Relaxed structures from a DFT study of Y on Ta's site in LiTaO3 (R3c)

They can include metastable forms and reference structures, such as a clean host or a free molecule. Learned potentials proposed many of the starting structures, and made any amorphous part.

A periodic cell (Li16O48Ta15Y, charge +1, net moment 1 μB), relaxed in DD-RSH-CAM:
80
Lattice="5.1374 -8.8982 0 -5.1374 -8.8982 0 -5.1374 -2.9661 -9.201" pbc="T T T"
Li -2.698 -16.322 -9.168
Li -5.119 -11.911 -9.156
Li -2.562 -7.444 -9.15
Ta -5.23 -6.209 -8.655
Ta -5.181 -14.821 -8.476
Ta -7.682 -10.356 -8.46
Ta -2.591 -10.361 -8.485
O -4.21 -19.251 -7.644
O -1.673 -15.105 -7.583
O -4.541 -13.263 -7.554
O -1.624 -11.709 -7.644
O -4.124 -16.066 -7.49
O -6.787 -15.044 -7.506
O -4.2 -10.587 -7.497
O -7.064 -8.835 -7.501
O -1.93 -8.835 -7.525
O -4.139 -7.277 -7.529
O -6.706 -11.651 -7.444
Li -2.622 -13.379 -7.255
O -4.646 -4.666 -7.19
Li -5.137 -17.59 -6.963
Li -5.127 -8.925 -6.839
Li -7.511 -13.337 -6.692
Ta -2.561 -16.308 -6.166
Ta -5.089 -11.871 -6.174
Y 0.042 -11.548 -6.181
Ta -2.565 -7.431 -6.163
O -0.112 -13.817 -6.072
O -3.623 -17.579 -5.221
O -2.996 -14.693 -5.217
O -6.048 -13.174 -5.191
O -3.41 -12.109 -5.218
O -5.699 -10.36 -5.176
O -3.592 -8.692 -5.194
O -6.084 -7.688 -5.198
O -0.94 -7.596 -5.202
O -3.101 -5.895 -5.184
O -3.279 -3.156 -5.141
O -0.879 -10.16 -4.988
Li -0.21 -5.971 -4.561
Li -7.652 -10.372 -4.523
Li -2.665 -10.382 -4.508
Li -4.96 -6.159 -4.471
Ta -5.153 -8.911 -3.874
Ta -0.064 -8.916 -3.858
Ta -2.573 -4.367 -3.867
Ta -2.765 -13.336 -3.749
O -1.534 -14.549 -2.968
O -1.614 -18.04 -2.888
O 0.926 -13.55 -2.95
O -1.964 -11.815 -2.927
O -4.1 -10.178 -2.894
O 1.023 -10.174 -2.906
O -4.543 -7.345 -2.947
O 0.672 -7.303 -2.945
O -1.508 -5.76 -2.933
O -4.284 -13.474 -2.804
O -1.908 -2.92 -2.82
O -1.62 -9.025 -2.732
Li -5.176 -11.758 -2.321
Li 2.606 -7.428 -2.255
Li -2.625 -7.325 -2.348
Li -0.042 -11.841 -2.248
Ta 0.015 -14.804 -1.59
Ta 2.547 -10.38 -1.551
Ta -0.038 -6.092 -1.622
Ta -2.587 -10.325 -1.538
O -1.056 -16.078 -0.688
O -3.474 -6.161 -0.696
O -0.598 -13.291 -0.602
O -3.639 -11.661 -0.566
O 1.529 -11.652 -0.594
O -0.963 -10.621 -0.6
O 1.934 -8.825 -0.645
O -1.01 -7.307 -0.599
O 1.591 -6.126 -0.621
O -0.74 -4.515 -0.625
O -3.249 -8.905 -0.5
O -0.95 -1.725 -0.548
Li -0.123 -17.721 -0.146

A periodic cell (Li16O48Ta15Y), relaxed in DD-RSH-CAM:
80
Lattice="5.1374 -8.8982 0 -5.1374 -8.8982 0 -5.1374 -2.9661 -9.201" pbc="T T T"
Li -5.142 -11.911 -9.166
Li -2.627 -7.408 -9.151
Ta -5.178 -14.856 -8.46
Ta -2.597 -10.353 -8.484
Ta -7.712 -10.384 -8.445
Ta -5.21 -6.027 -8.434
O -1.829 -15.239 -7.701
O -1.639 -11.714 -7.665
O -4.235 -19.306 -7.622
O -6.799 -15.058 -7.506
O -4.543 -13.291 -7.536
O -4.208 -10.595 -7.497
O -1.945 -8.846 -7.499
O -4.133 -7.272 -7.51
O -4.235 -4.469 -7.537
O -4.21 -16.116 -7.431
O -6.7 -11.674 -7.448
O -7.078 -8.902 -7.448
Li -2.611 -13.415 -7.183
Li -5.132 -8.922 -6.839
Li -0.044 -8.796 -6.847
Li -2.43 -4.459 -6.717
O -5.235 -4.978 -6.633
Ta -2.577 -16.332 -6.187
Ta -5.104 -11.879 -6.175
Y 0.022 -11.681 -6.2
Ta -2.557 -7.416 -6.149
O -2.944 -14.668 -5.258
O -3.611 -17.567 -5.18
O -6.047 -13.176 -5.167
O -3.398 -12.103 -5.235
O -5.701 -10.36 -5.184
O -3.588 -8.688 -5.183
O -6.078 -7.676 -5.221
O -0.949 -7.58 -5.175
O -3.109 -5.883 -5.176
O -3.297 -3.145 -5.109
O -0.799 -10.149 -5.049
Li -4.975 -6.126 -4.579
Li -2.617 -10.35 -4.521
Li 2.591 -10.338 -4.535
Li -0.178 -5.979 -4.468
Ta -5.153 -8.913 -3.87
Ta -2.574 -4.357 -3.858
Ta -2.762 -13.335 -3.77
Ta -0.063 -8.909 -3.833
O -1.535 -14.545 -2.982
O -1.954 -11.817 -2.952
O -1.625 -18.039 -2.894
O 0.92 -13.539 -2.939
O -4.115 -10.179 -2.897
O 1.01 -10.17 -2.881
O -4.544 -7.347 -2.942
O 0.621 -7.273 -2.923
O -1.543 -5.736 -2.868
O -4.294 -13.494 -2.848
O -1.633 -9.049 -2.764
O -1.91 -2.925 -2.786
Li -2.609 -7.36 -2.305
Li 2.549 -7.408 -2.254
Li -0.026 -11.834 -2.22
Li -0.039 -2.92 -2.124
Ta 0.013 -14.808 -1.592
Ta -0.066 -6.008 -1.55
Ta -2.607 -10.37 -1.529
Ta 2.547 -10.369 -1.536
O -1.055 -16.078 -0.682
O -3.486 -6.151 -0.666
O -0.612 -13.293 -0.611
O -3.645 -11.683 -0.621
O 1.513 -11.655 -0.594
O -0.98 -10.633 -0.59
O 1.909 -8.817 -0.646
O -1.022 -7.276 -0.569
O 1.608 -6.13 -0.625
O -0.611 -4.422 -0.567
O -3.234 -8.888 -0.538
O -0.98 -1.696 -0.507
Li 2.566 -13.313 -0.032
Li 5.046 -8.823 -0.038

A periodic cell (Li16O48Ta15Y, charge -1, net moment 1 μB), relaxed in DD-RSH-CAM:
80
Lattice="5.1374 -8.8982 0 -5.1374 -8.8982 0 -5.1374 -2.9661 -9.201" pbc="T T T"
Li -5.135 -11.875 -9.185
Li -0.019 -11.89 -9.189
Li -2.584 -7.463 -9.189
Ta -5.151 -14.847 -8.49
Ta -7.692 -10.362 -8.48
Ta -2.593 -10.391 -8.486
Ta -5.098 -5.945 -8.489
O -4.198 -19.309 -7.654
O -4.385 -4.462 -7.658
O -1.697 -11.766 -7.63
O -4.102 -16.088 -7.502
O -6.761 -15.068 -7.525
O -1.593 -15.026 -7.498
O -4.552 -13.288 -7.545
O -6.708 -11.658 -7.478
O -4.218 -10.602 -7.513
O -1.951 -8.863 -7.517
O -7.051 -8.822 -7.531
O -4.111 -7.253 -7.52
Li -2.649 -13.379 -7.003
Li -5.108 -8.908 -6.913
Li -0.02 -8.85 -6.87
Li -2.562 -4.455 -6.871
Ta -2.541 -16.317 -6.19
Ta -5.122 -11.896 -6.168
Y 0.042 -11.795 -6.245
Ta -2.55 -7.421 -6.174
O -3.561 -17.572 -5.212
O -3.108 -14.746 -5.229
O -6.064 -13.196 -5.185
O -3.459 -12.113 -5.236
O -5.723 -10.356 -5.2
O -3.567 -8.704 -5.2
O -6.06 -7.667 -5.212
O -0.931 -7.565 -5.212
O -3.169 -5.896 -5.223
O -0.935 -13.46 -5.055
O -0.736 -10.143 -5.146
O -3.284 -3.166 -5.142
Li -2.568 -10.377 -4.596
Li -2.537 -1.487 -4.554
Li -5.016 -6.101 -4.517
Li -0.069 -5.964 -4.51
Ta -5.139 -8.928 -3.891
Ta -0.03 -8.925 -3.893
Ta -2.591 -4.4 -3.895
Ta -2.648 -13.38 -3.796
O -1.92 -11.831 -2.962
O -1.615 -18.045 -2.921
O 0.902 -13.578 -2.95
O -4.255 -13.532 -2.894
O -4.105 -10.188 -2.916
O 1.022 -10.19 -2.922
O -4.551 -7.362 -2.943
O 0.618 -7.312 -2.945
O -1.552 -5.759 -2.909
O -1.645 -14.64 -2.801
O -1.615 -9.079 -2.837
O -1.932 -2.951 -2.837
Li 0.008 -11.868 -2.26
Li -2.57 -7.377 -2.301
Li 2.501 -7.423 -2.241
Li -0.035 -2.981 -2.198
Ta 0.001 -14.851 -1.576
Ta -2.565 -10.373 -1.585
Ta 2.571 -10.382 -1.579
Ta -0.041 -5.968 -1.593
O -3.568 -11.718 -0.68
O 1.924 -8.834 -0.674
O -3.472 -6.148 -0.686
O -1 -16.129 -0.612
O -0.591 -13.312 -0.605
O 1.552 -11.666 -0.608
O -0.941 -10.628 -0.618
O -3.171 -8.872 -0.606
O -1.005 -7.256 -0.612
O 1.607 -6.168 -0.627
O -0.616 -4.415 -0.627
O -0.945 -1.713 -0.622
Li -2.528 -4.43 -0.036

A periodic cell (Li16O48Ta15Y, charge -2), relaxed in DD-RSH-CAM:
80
Lattice="5.1374 -8.8982 0 -5.1374 -8.8982 0 -5.1374 -2.9661 -9.201" pbc="T T T"
Li -7.669 -7.413 -9.195
Li 0.004 -11.864 -9.105
Ta -5.137 -14.83 -8.478
Ta -7.697 -10.36 -8.486
Ta -2.591 -10.382 -8.485
Ta -5.122 -5.948 -8.487
O -4.194 -19.368 -7.643
O -1.677 -11.739 -7.636
O -4.401 -4.474 -7.644
O -4.129 -16.125 -7.516
O -1.623 -15.064 -7.51
O -6.761 -15.05 -7.518
O -4.515 -13.304 -7.521
O -6.689 -11.666 -7.507
O -4.218 -10.592 -7.52
O -7.066 -8.837 -7.524
O -1.958 -8.848 -7.515
O -4.124 -7.25 -7.516
Li -2.539 -13.364 -6.86
Li -5.138 -8.895 -6.918
Li -0.022 -8.907 -6.875
Li -2.563 -4.423 -6.862
Ta -2.587 -16.309 -6.17
Ta -5.128 -11.884 -6.172
Y 0.003 -11.862 -6.169
Ta -2.552 -7.4 -6.17
O -3.572 -17.623 -5.219
O -3.253 -14.834 -5.203
O -6.071 -13.191 -5.2
O -3.497 -12.078 -5.218
O -5.729 -10.342 -5.206
O -0.761 -10.139 -5.151
O -3.577 -8.686 -5.2
O -6.091 -7.65 -5.203
O -0.947 -7.553 -5.195
O -3.197 -5.879 -5.227
O -1.107 -13.385 -5.15
O -3.265 -3.158 -5.144
Li -7.674 -10.362 -4.576
Li -2.592 -10.361 -4.575
Li -5.133 -5.962 -4.601
Li 0.001 -5.927 -4.509
Ta -2.519 -13.36 -3.89
Ta -5.138 -8.898 -3.891
Ta -0.034 -8.932 -3.892
Ta -2.582 -4.396 -3.89
O -1.622 -18.035 -2.925
O -4.213 -13.578 -2.933
O 0.932 -13.559 -2.92
O -1.935 -11.815 -2.921
O -4.113 -10.18 -2.922
O 1.01 -10.205 -2.916
O -4.531 -7.366 -2.925
O 0.623 -7.352 -2.931
O -1.544 -5.753 -2.929
O -1.595 -14.655 -2.829
O -1.621 -9.085 -2.833
O -1.915 -2.943 -2.833
Li 0 -11.864 -2.256
Li -2.543 -7.373 -2.25
Li 0.027 -3.005 -2.253
Li 2.521 -7.409 -2.247
Ta 0.001 -14.837 -1.58
Ta -2.569 -10.377 -1.579
Ta 2.576 -10.381 -1.578
Ta 0.001 -5.93 -1.636
O -3.579 -11.712 -0.671
O 1.927 -8.83 -0.674
O -3.475 -6.139 -0.669
O -0.995 -16.114 -0.605
O -0.597 -13.299 -0.608
O 1.555 -11.662 -0.602
O -0.945 -10.616 -0.603
O -3.181 -8.868 -0.609
O -1.01 -7.223 -0.64
O 1.625 -6.158 -0.637
O -0.609 -4.405 -0.64
O -0.953 -1.698 -0.603
Li -0.013 -8.867 -0.013
Li 2.559 -4.478 -0.003

A periodic cell (Li16O48Ta15Y, charge -1, net moment 1 μB), relaxed in DD-RSH-CAM:
80
Lattice="5.1374 -8.8982 0 -5.1374 -8.8982 0 -5.1374 -2.9661 -9.201" pbc="T T T"
Li -5.14 -11.867 -9.19
Li -0.019 -11.877 -9.169
Li -2.584 -7.453 -9.194
Ta -5.154 -14.841 -8.484
Ta -7.702 -10.365 -8.479
Ta -2.596 -10.38 -8.488
Ta -5.103 -5.941 -8.488
O -4.393 -4.455 -7.654
O -4.213 -19.329 -7.646
O -1.685 -11.754 -7.638
O -4.108 -16.089 -7.498
O -6.768 -15.056 -7.522
O -1.602 -15.027 -7.497
O -4.54 -13.283 -7.542
O -6.706 -11.653 -7.483
O -4.221 -10.596 -7.514
O -1.955 -8.85 -7.521
O -7.062 -8.822 -7.531
O -4.117 -7.25 -7.517
Li -2.641 -13.359 -7.059
Li -5.119 -8.899 -6.913
Li -0.024 -8.854 -6.869
Li -2.563 -4.44 -6.862
Ta -2.547 -16.317 -6.188
Ta -5.121 -11.891 -6.166
Y 0.028 -11.806 -6.234
Ta -2.551 -7.414 -6.171
O -3.565 -17.577 -5.212
O -3.125 -14.754 -5.216
O -6.068 -13.192 -5.188
O -3.461 -12.103 -5.231
O -5.725 -10.35 -5.201
O -0.738 -10.138 -5.15
O -3.571 -8.696 -5.196
O -6.062 -7.665 -5.215
O -0.934 -7.561 -5.21
O -3.176 -5.884 -5.226
O -3.287 -3.166 -5.151
O -0.969 -13.478 -5.089
Li -7.682 -10.371 -4.564
Li -2.574 -10.371 -4.591
Li -5.022 -6.088 -4.535
Li -0.029 -5.954 -4.531
Ta -5.141 -8.924 -3.885
Ta -0.035 -8.917 -3.889
Ta -2.589 -4.397 -3.893
Ta -2.646 -13.371 -3.8
O 0.897 -13.574 -2.951
O -1.915 -11.823 -2.965
O -1.624 -18.04 -2.925
O -4.26 -13.525 -2.906
O -4.105 -10.192 -2.919
O 1.017 -10.187 -2.92
O -4.552 -7.356 -2.939
O 0.616 -7.307 -2.949
O -1.561 -5.755 -2.906
O -1.645 -14.632 -2.799
O -1.623 -9.081 -2.836
O -1.936 -2.942 -2.838
Li 0.007 -11.859 -2.262
Li -2.574 -7.377 -2.285
Li 2.507 -7.417 -2.246
Li -0.03 -2.97 -2.208
Ta -0.003 -14.845 -1.572
Ta -2.571 -10.369 -1.578
Ta 2.57 -10.377 -1.575
Ta -0.045 -5.959 -1.601
O -3.575 -11.719 -0.682
O 1.921 -8.825 -0.673
O -3.473 -6.144 -0.68
O -1.008 -16.119 -0.613
O -0.593 -13.3 -0.604
O 1.548 -11.66 -0.603
O -0.943 -10.624 -0.618
O -3.178 -8.868 -0.604
O -1.016 -7.255 -0.618
O 1.605 -6.16 -0.63
O -0.621 -4.411 -0.623
O -0.946 -1.712 -0.621
Li -2.541 -4.43 -0.019

A periodic cell (Li16O48Ta15Y, charge +4, net moment 2 μB), relaxed in DD-RSH-CAM:
80
Lattice="5.1374 -8.8982 0 -5.1374 -8.8982 0 -5.1374 -2.9661 -9.201" pbc="T T T"
Li -7.536 -16.398 -9.188
Li -5.123 -11.925 -9.16
Ta -5.024 -6.095 -8.795
Ta -5.13 -14.807 -8.48
Ta -2.65 -10.378 -8.522
Ta -7.726 -10.339 -8.417
O -1.698 -11.739 -7.689
O -4.259 -19.285 -7.593
O -1.966 -8.867 -7.559
O -3.985 -15.991 -7.461
O -6.71 -15.14 -7.499
O -4.598 -13.23 -7.55
O -4.249 -10.59 -7.505
O -7.108 -8.764 -7.485
O -4.149 -7.261 -7.526
O -6.799 -11.638 -7.358
O -4.602 -4.642 -7.27
O -1.363 -14.691 -7.203
Li -5.179 -17.589 -7.095
Li -2.772 -13.244 -7.051
Li -5.193 -8.896 -6.871
Li -2.395 -4.597 -6.777
O -0.44 -14.033 -6.381
Y -0.155 -11.583 -6.255
Ta -5.154 -11.836 -6.179
Ta -2.666 -7.477 -6.249
Ta -2.603 -16.366 -6.048
O -3.422 -12.152 -5.259
O -6.129 -13.154 -5.169
O -3.608 -8.709 -5.204
O -0.913 -7.776 -5.245
O -6.064 -7.656 -5.18
O -3.05 -5.908 -5.231
O -3.552 -17.605 -5.085
O -3.11 -14.748 -5.128
O -5.707 -10.357 -5.139
O -0.908 -9.939 -5.089
O -3.381 -3.07 -5.084
Li -5.157 -14.844 -4.672
Li -2.731 -10.382 -4.54
Li -4.943 -6.128 -4.503
Li -7.591 -10.345 -4.438
Ta -5.141 -8.893 -3.859
Ta -2.481 -4.517 -3.797
Ta -2.797 -13.33 -3.729
Ta 0.031 -8.884 -3.735
O 0.934 -13.557 -3.027
O -1.936 -11.779 -3.014
O -1.61 -18.069 -2.889
O -1.556 -14.528 -2.949
O 1.003 -10.259 -2.911
O -4.066 -10.158 -2.888
O -4.524 -7.339 -2.941
O 0.655 -7.276 -2.903
O -1.548 -5.827 -2.851
O -4.33 -13.449 -2.784
O -1.938 -2.964 -2.844
O -1.573 -8.985 -2.696
Li -5.198 -11.71 -2.552
Li -2.499 -16.326 -2.275
Li -0.035 -11.915 -2.255
Li -2.66 -7.353 -2.251
Ta -0.008 -14.827 -1.612
Ta -2.51 -10.272 -1.589
Ta 2.572 -10.402 -1.545
Ta -0.033 -6.051 -1.524
O -1.079 -16.073 -0.7
O 1.904 -8.837 -0.691
O -3.494 -6.203 -0.679
O -0.522 -13.293 -0.603
O -3.506 -11.735 -0.593
O -0.925 -10.644 -0.613
O 1.596 -6.091 -0.612
O -0.891 -1.738 -0.591
O 1.61 -11.672 -0.549
O -3.207 -8.922 -0.484
O -0.996 -7.271 -0.518
O -0.76 -4.476 -0.52
Li -0.103 -17.696 -0.153
Li 2.399 -13.439 -0.063

A periodic cell (Li16O48Ta15Y, charge +3, net moment 1 μB), relaxed in DD-RSH-CAM:
80
Lattice="5.1374 -8.8982 0 -5.1374 -8.8982 0 -5.1374 -2.9661 -9.201" pbc="T T T"
Li -2.677 -16.337 -9.176
Li -5.204 -11.926 -9.158
Ta -5.199 -6.15 -8.602
Ta -5.16 -14.838 -8.498
Ta -2.629 -10.439 -8.533
Ta -7.723 -10.347 -8.443
O -1.687 -11.786 -7.67
O -4.241 -19.383 -7.604
O -4.124 -7.324 -7.555
O -4.095 -16.062 -7.508
O -6.772 -15.129 -7.536
O -1.583 -14.994 -7.461
O -4.617 -13.278 -7.517
O -4.212 -10.597 -7.478
O -1.883 -8.933 -7.489
O -7.115 -8.812 -7.494
O -6.732 -11.633 -7.435
Li -2.715 -13.408 -7.231
O -4.254 -4.709 -7.207
Li -7.392 -13.415 -6.954
Li -5.029 -17.72 -6.898
Li -5.186 -8.904 -6.848
Y -0.08 -11.727 -6.252
Ta -2.522 -7.601 -6.318
Ta -2.567 -16.261 -6.167
Ta -5.133 -11.833 -6.17
O -4.51 -5.233 -5.935
O -3.319 -5.701 -5.399
O -3.656 -17.49 -5.207
O -3.059 -14.668 -5.194
O -6.208 -13.141 -5.197
O -3.464 -12.109 -5.204
O -5.729 -10.337 -5.176
O -3.604 -8.675 -5.204
O -6.118 -7.684 -5.174
O -1.05 -7.529 -5.155
O -0.785 -10.162 -5.082
O -3.287 -2.924 -5.02
Li -0.094 -5.981 -4.647
Li -2.521 -19.005 -4.535
Li -2.616 -10.363 -4.488
Li -0.169 -15.068 -4.324
Ta -5.129 -8.912 -3.87
Ta -0.064 -8.921 -3.869
Ta -2.824 -13.314 -3.734
Ta -2.458 -4.376 -3.723
O -1.552 -14.537 -2.994
O 0.943 -13.506 -3.003
O -1.613 -18.049 -2.885
O -1.975 -11.814 -2.947
O -4.105 -10.172 -2.895
O 1.037 -10.172 -2.926
O -4.563 -7.325 -2.946
O 0.625 -7.286 -2.926
O -1.594 -5.797 -2.888
O -4.35 -13.475 -2.796
O -1.63 -9.062 -2.781
O -1.86 -2.955 -2.732
Li -2.536 -16.304 -2.369
Li -0.044 -11.829 -2.262
Li -2.645 -7.405 -2.29
Li -5.12 -11.727 -2.217
Ta -0.003 -14.798 -1.588
Ta -0.018 -6.09 -1.564
Ta 2.562 -10.356 -1.54
Ta -2.583 -10.327 -1.544
O -1.072 -16.069 -0.684
O -3.516 -6.148 -0.657
O -0.614 -13.275 -0.641
O -3.643 -11.66 -0.598
O 1.548 -11.642 -0.585
O -0.97 -10.619 -0.594
O 1.877 -8.822 -0.642
O -1.027 -7.29 -0.576
O 1.592 -6.123 -0.594
O -0.715 -4.486 -0.565
O -3.233 -8.873 -0.541
O -0.951 -1.692 -0.528
Li -0.063 -17.692 -0.194
Li -2.575 -13.315 -0.084
